Relaxed structures: Ag5PS4Cl2

A uniaxial stress strained Ag5PS4Cl2 along [001]. Positive strain is tensile. Indices refer to the conventional cell of the ordered crystal (Amm2). The atoms and the rest of the lattice relaxed, so that the only stress is the imposed one.

Ag5PS4Cl2 (Amm2), +1% uniaxial strain along [001], relaxed in PBEsol:
{"group": "Amm2", "cell": {"a": 7.28, "b": 11.068, "c": 6.13}, "sites": [["Ag", "2b", 0.5, 0, 0.5934], ["Ag", "8f", 0.2163, 0.1921, 0.132], ["Cl", "4e", 0.5, 0.17, 0.8853], ["P", "2a", 0, 0, 0.5348], ["S", "4c", 0.2338, 0, 0.341], ["S", "4d", 0, 0.1486, 0.7425]]}

Ag5PS4Cl2 (Amm2), +2% uniaxial strain along [001], relaxed in PBEsol:
{"group": "Amm2", "cell": {"a": 7.251, "b": 11.03, "c": 6.191}, "sites": [["Ag", "2b", 0.5, 0, 0.5961], ["Ag", "8f", 0.2159, 0.191, 0.131], ["Cl", "4e", 0.5, 0.1703, 0.8859], ["P", "2a", 0, 0, 0.5346], ["S", "4c", 0.2347, 0, 0.3427], ["S", "4d", 0, 0.1488, 0.7409]]}

Ag5PS4Cl2 (Amm2), +3% uniaxial strain along [001], relaxed in PBEsol:
{"group": "Amm2", "cell": {"a": 7.226, "b": 10.995, "c": 6.251}, "sites": [["Ag", "2b", 0.5, 0, 0.598], ["Ag", "8f", 0.2161, 0.1902, 0.1306], ["Cl", "4e", 0.5, 0.1704, 0.8866], ["P", "2a", 0, 0, 0.5342], ["S", "4c", 0.2355, 0, 0.3439], ["S", "4d", 0, 0.1489, 0.7392]]}

Ag5PS4Cl2 (Amm2), +3% uniaxial strain along [001], other dimensions held, relaxed in PBEsol:
{"group": "Amm2", "cell": {"a": 7.308, "b": 11.103, "c": 6.251}, "sites": [["Ag", "2b", 0.5, 0, 0.5951], ["Ag", "8f", 0.2167, 0.1912, 0.1326], ["Cl", "4e", 0.5, 0.1692, 0.8885], ["P", "2a", 0, 0, 0.5331], ["S", "4c", 0.2338, 0, 0.343], ["S", "4d", 0, 0.1491, 0.7362]]}
